Relaxed structures: SnO

In SnO, every Sn atom was replaced by Mg, Ni, Zn or Pb. Each began in the structure of SnO, and the atoms and the lattice relaxed within its symmetry.

MgO (P4/mmm), unstable to distortion according to a learned potential, relaxed in rev-vdW-DF2 (VASP):
{"group": "P4/mmm", "cell": {"a": 2.818, "c": 4.049}, "sites": [["Mg", "1c", 0.5, 0.5, 0], ["O", "1a", 0, 0, 0]]}

NiO (P4/nmm), unstable to distortion according to a learned potential, relaxed in rev-vdW-DF2 (VASP):
{"group": "P4/nmm", "origin": 2, "cell": {"a": 3.719, "c": 2.995}, "sites": [["Ni", "2c", 0.25, 0.25, 0.1331], ["O", "2a", 0.25, 0.75, 0]]}

ZnO (P4/nmm), unstable to distortion according to a learned potential, relaxed in rev-vdW-DF2 (VASP):
{"group": "P4/nmm", "origin": 2, "cell": {"a": 3.985, "c": 3.472}, "sites": [["O", "2a", 0.25, 0.75, 0], ["Zn", "2c", 0.25, 0.25, 0.9174]]}

NiO (P4/nmm), held on the lattice of SnO, spin-polarized, relaxed in rev-vdW-DF2 (VASP):
{"group": "P4/nmm", "origin": 2, "cell": {"a": 3.846, "c": 4.845}, "sites": [["Ni", "2c", 0.25, 0.25, 0.0002], ["O", "2a", 0.25, 0.75, 0]]}
